Cubic ScPtAgAl from first principles

ScPtAgAl was derived from ScPtCuIn (F-43m) by replacing In by Ga, then replacing Ga by Al, then replacing Cu by Ag.

Structure relaxed by r2SCAN in our DFT code. Relaxed separately: the hybrid HSE06 (our DFT code), PBEsol (our DFT code) and the hybrid HSEsol+SOC (our DFT code).

Computing times, on virtual CPUs of a shared Intel Xeon server
Method | k-points | One run
r2SCAN (our DFT code) | 10×10×10 | 92 s on 1 CPU
PBEsol (our DFT code) | 10×10×10 | 46 s on 1 CPU
HLE17 (VASP) | 10×10×10 | not given
r2SCAN+D3(BJ)-ATM (our DFT code) | 10×10×10 | 64 s on 1 CPU
HSE06 (our DFT code) | 8×8×8 | 1.9 min on 4 CPUs
HSEsol+SOC (our DFT code) | 8×8×8 | 3.8 min on 16 CPUs
RPA@r2SCAN (VASP) | n/a | not given
One run is the wall time to compute the 4-atom cell from scratch, at fixed geometry with those k-points, plus any analysis of its bands, orbitals and charges, which differs between methods. The RPA's time for a cell covers about twenty starts of its program, on the primitive cell and several k-meshes, which count as one run.

HSE06 tends to make a metal's bands too wide and its moments too large, so a GGA is often nearer to measurement. HSEsol+SOC tends to make a metal's bands too wide and its moments too large, so a GGA is often nearer to measurement. HSEsol is HSE06's screened hybrid on PBEsol in place of PBE. The density of states is a broadened average over interpolated bands, and can be 20% or more from the value at the Fermi level itself.

data_ScPtAgAl
_symmetry_space_group_name_H-M 'F-43m'
_symmetry_Int_Tables_number 216
_cell_length_a 6.438
_cell_length_b 6.438
_cell_length_c 6.438
_cell_angle_alpha 90
_cell_angle_beta 90
_cell_angle_gamma 90
loop_
_atom_site_label
_atom_site_fract_x
_atom_site_fract_y
_atom_site_fract_z
Sc1 0 0 0
Ag1 0.25 0.25 0.75
Al1 0 0 0.5
Pt1 0.25 0.25 0.25

Property | Method and value
Formation energy (eV/atom) | r2SCAN gives −0.805, HSE06 gives −0.844, PBEsol gives −0.774
Volume per atom (Å³) | r2SCAN gives 16.68, HSE06 gives 16.76, PBEsol gives 16.38, HSEsol+SOC gives 16.30
Bulk modulus (GPa) | r2SCAN gives 138, HSE06 gives 134, PBEsol gives 141
Density of states at E_F (states/eV per atom) | r2SCAN gives 0.44, HSE06 gives 0.38, PBEsol gives 0.47, HSEsol+SOC gives 0.36
Shear modulus (GPa) | r2SCAN gives 33, HSE06 gives 31, PBEsol gives 33
Debye temperature from elasticity (K) | r2SCAN gives 246, HSE06 gives 240, PBEsol gives 247
Highest phonon at Γ (cm⁻¹) | HSE06 gives 261, PBEsol gives 262

It has no band gap in r2SCAN, and the states at the Fermi level are mainly Sc d and Al p. It has none in HSE06 or HSEsol+SOC either.

At 0 K, PBEsol finds no imaginary vibration at the zone centre. The RPA's numerical error is about 5 meV per atom in a crystal with a clear gap and 15 in one without, or at times three times that, so it doesn't resolve smaller differences. In RPA@r2SCAN (VASP), at the r2SCAN geometry, this crystal's formation energy from the elements is −0.760 eV/atom.